Relaxed structures: In3P2As

A uniaxial stress strained In3P2As along [0001]. Positive strain is tensile. Indices refer to the conventional cell of the ordered crystal (P-3m1). On the cubic axes of the simpler crystal in which P and As aren't told apart, [0001] is of the type <111>. The atoms and the rest of the lattice relaxed, so that the only stress is the imposed one.

In3P2As (P-3m1), relaxed in optB88-vdW (VASP):
{"group": "P-3m1", "cell": {"a": 3.969, "c": 9.797}, "sites": [["As", "1a", 0, 0, 0], ["In", "1b", 0, 0, 0.5], ["In", "2d", "1/3", "2/3", 0.8211], ["P", "2d", "1/3", "2/3", 0.3359]]}

In3P2As (P-3m1), -1% uniaxial strain along [0001], relaxed in r2SCAN (our DFT code):
{"group": "P-3m1", "cell": {"a": 3.932, "c": 9.585}, "sites": [["As", "1a", 0, 0, 0], ["In", "1b", 0, 0, 0.5], ["In", "2d", "1/3", "2/3", 0.8233], ["P", "2d", "1/3", "2/3", 0.3359]]}

In3P2As (P-3m1), -1% uniaxial strain along [0001], relaxed in PBEsol (our DFT code):
{"group": "P-3m1", "cell": {"a": 3.911, "c": 9.516}, "sites": [["As", "1a", 0, 0, 0], ["In", "1b", 0, 0, 0.5], ["In", "2d", "1/3", "2/3", 0.8224], ["P", "2d", "1/3", "2/3", 0.3361]]}

In3P2As (P-3m1), -1% uniaxial strain along [0001], relaxed in optB88-vdW (VASP):
{"group": "P-3m1", "cell": {"a": 3.982, "c": 9.697}, "sites": [["As", "1a", 0, 0, 0], ["In", "1b", 0, 0, 0.5], ["In", "2d", "1/3", "2/3", 0.8218], ["P", "2d", "1/3", "2/3", 0.3359]]}

In3P2As (P-3m1), -0.5% uniaxial strain along [0001], relaxed in r2SCAN (our DFT code):
{"group": "P-3m1", "cell": {"a": 3.926, "c": 9.633}, "sites": [["As", "1a", 0, 0, 0], ["In", "1b", 0, 0, 0.5], ["In", "2d", "1/3", "2/3", 0.823], ["P", "2d", "1/3", "2/3", 0.3359]]}

In3P2As (P-3m1), -0.5% uniaxial strain along [0001], relaxed in PBEsol (our DFT code):
{"group": "P-3m1", "cell": {"a": 3.904, "c": 9.564}, "sites": [["As", "1a", 0, 0, 0], ["In", "1b", 0, 0, 0.5], ["In", "2d", "1/3", "2/3", 0.8221], ["P", "2d", "1/3", "2/3", 0.3361]]}

In3P2As (P-3m1), -0.5% uniaxial strain along [0001], relaxed in optB88-vdW (VASP):
{"group": "P-3m1", "cell": {"a": 3.976, "c": 9.746}, "sites": [["As", "1a", 0, 0, 0], ["In", "1b", 0, 0, 0.5], ["In", "2d", "1/3", "2/3", 0.8214], ["P", "2d", "1/3", "2/3", 0.3359]]}

In3P2As (P-3m1), +0.5% uniaxial strain along [0001], relaxed in r2SCAN (our DFT code):
{"group": "P-3m1", "cell": {"a": 3.914, "c": 9.73}, "sites": [["As", "1a", 0, 0, 0], ["In", "1b", 0, 0, 0.5], ["In", "2d", "1/3", "2/3", 0.8225], ["P", "2d", "1/3", "2/3", 0.3359]]}

In3P2As (P-3m1), +0.5% uniaxial strain along [0001], relaxed in PBEsol (our DFT code):
{"group": "P-3m1", "cell": {"a": 3.891, "c": 9.66}, "sites": [["As", "1a", 0, 0, 0], ["In", "1b", 0, 0, 0.5], ["In", "2d", "1/3", "2/3", 0.8215], ["P", "2d", "1/3", "2/3", 0.3362]]}

In3P2As (P-3m1), +0.5% uniaxial strain along [0001], relaxed in optB88-vdW (VASP):
{"group": "P-3m1", "cell": {"a": 3.963, "c": 9.844}, "sites": [["As", "1a", 0, 0, 0], ["In", "1b", 0, 0, 0.5], ["In", "2d", "1/3", "2/3", 0.8208], ["P", "2d", "1/3", "2/3", 0.336]]}

In3P2As (P-3m1), +1% uniaxial strain along [0001], relaxed in r2SCAN (our DFT code):
{"group": "P-3m1", "cell": {"a": 3.908, "c": 9.778}, "sites": [["As", "1a", 0, 0, 0], ["In", "1b", 0, 0, 0.5], ["In", "2d", "1/3", "2/3", 0.8221], ["P", "2d", "1/3", "2/3", 0.336]]}

In3P2As (P-3m1), +1% uniaxial strain along [0001], relaxed in PBEsol (our DFT code):
{"group": "P-3m1", "cell": {"a": 3.884, "c": 9.708}, "sites": [["As", "1a", 0, 0, 0], ["In", "1b", 0, 0, 0.5], ["In", "2d", "1/3", "2/3", 0.8212], ["P", "2d", "1/3", "2/3", 0.3362]]}

In3P2As (P-3m1), +1% uniaxial strain along [0001], relaxed in optB88-vdW (VASP):
{"group": "P-3m1", "cell": {"a": 3.957, "c": 9.893}, "sites": [["As", "1a", 0, 0, 0], ["In", "1b", 0, 0, 0.5], ["In", "2d", "1/3", "2/3", 0.8204], ["P", "2d", "1/3", "2/3", 0.336]]}

In3P2As (P-3m1), +1% uniaxial strain along [0001], other dimensions held, relaxed in r2SCAN (our DFT code):
{"group": "P-3m1", "cell": {"a": 3.92, "c": 9.778}, "sites": [["As", "1a", 0, 0, 0], ["In", "1b", 0, 0, 0.5], ["In", "2d", "1/3", "2/3", 0.8222], ["P", "2d", "1/3", "2/3", 0.3359]]}

In3P2As (P-3m1), +1% uniaxial strain along [0001], other dimensions held, relaxed in PBEsol (our DFT code):
{"group": "P-3m1", "cell": {"a": 3.897, "c": 9.708}, "sites": [["As", "1a", 0, 0, 0], ["In", "1b", 0, 0, 0.5], ["In", "2d", "1/3", "2/3", 0.8212], ["P", "2d", "1/3", "2/3", 0.3362]]}

In3P2As (P-3m1), +1% uniaxial strain along [0001], other dimensions held, relaxed in optB88-vdW (VASP):
{"group": "P-3m1", "cell": {"a": 3.969, "c": 9.893}, "sites": [["As", "1a", 0, 0, 0], ["In", "1b", 0, 0, 0.5], ["In", "2d", "1/3", "2/3", 0.8205], ["P", "2d", "1/3", "2/3", 0.3359]]}
